Relaxed structures: ZrSiO4

Biaxial strain was applied to ZrSiO4 in the (001) plane. Positive strain is tensile. The atoms and the rest of the lattice relaxed, so that the only stress is the imposed one.

ZrSiO4 (I41/amd), -1.5% biaxial strain in the (001) plane, relaxed in PBEsol (VASP):
{"group": "I4_1/amd", "origin": 2, "cell": {"a": 6.519, "c": 6.049}, "sites": [["O", "16h", 0, 0.0643, 0.695], ["Si", "4a", 0, 0.25, 0.875], ["Zr", "4b", 0, 0.25, 0.375]]}

ZrSiO4 (I41/amd), -0.75% biaxial strain in the (001) plane, relaxed in PBEsol (VASP):
{"group": "I4_1/amd", "origin": 2, "cell": {"a": 6.568, "c": 6.017}, "sites": [["O", "16h", 0, 0.0649, 0.6945], ["Si", "4a", 0, 0.25, 0.875], ["Zr", "4b", 0, 0.25, 0.375]]}

ZrSiO4 (I41/amd), +0.75% biaxial strain in the (001) plane, relaxed in PBEsol (VASP):
{"group": "I4_1/amd", "origin": 2, "cell": {"a": 6.668, "c": 5.958}, "sites": [["O", "16h", 0, 0.0661, 0.6934], ["Si", "4a", 0, 0.25, 0.875], ["Zr", "4b", 0, 0.25, 0.375]]}

ZrSiO4 (I41/amd), +1.5% biaxial strain in the (001) plane, relaxed in PBEsol (VASP):
{"group": "I4_1/amd", "origin": 2, "cell": {"a": 6.717, "c": 5.933}, "sites": [["O", "16h", 0, 0.0668, 0.6929], ["Si", "4a", 0, 0.25, 0.875], ["Zr", "4b", 0, 0.25, 0.375]]}

ZrSiO4 (I41/amd), +1.5% biaxial strain in the (001) plane, other dimensions held, relaxed in PBEsol (VASP):
{"group": "I4_1/amd", "origin": 2, "cell": {"a": 6.717, "c": 5.986}, "sites": [["O", "16h", 0, 0.067, 0.693], ["Si", "4a", 0, 0.25, 0.875], ["Zr", "4b", 0, 0.25, 0.375]]}
